Relaxed structures: Ni2Ag3Cu2Ga

In Ni2Ag3Cu2Ga, every Ni atom was replaced by Fe or Pd. Each began in the structure of Ni2Ag3Cu2Ga, and the atoms and the lattice relaxed within its symmetry.

Pd2Ag3Cu2Ga (Pmmm), held on the lattice of Ni2Ag3Cu2Ga, relaxed in PBE (VASP):
{"group": "Pmmm", "cell": {"a": 3.824, "b": 4.055, "c": 7.317}, "sites": [["Ag", "1d", 0.5, 0, 0.5], ["Ag", "1e", 0, 0.5, 0], ["Ag", "1g", 0, 0.5, 0.5], ["Cu", "2t", 0.5, 0.5, 0.2481], ["Ga", "1b", 0.5, 0, 0], ["Pd", "2q", 0, 0, 0.2361]]}
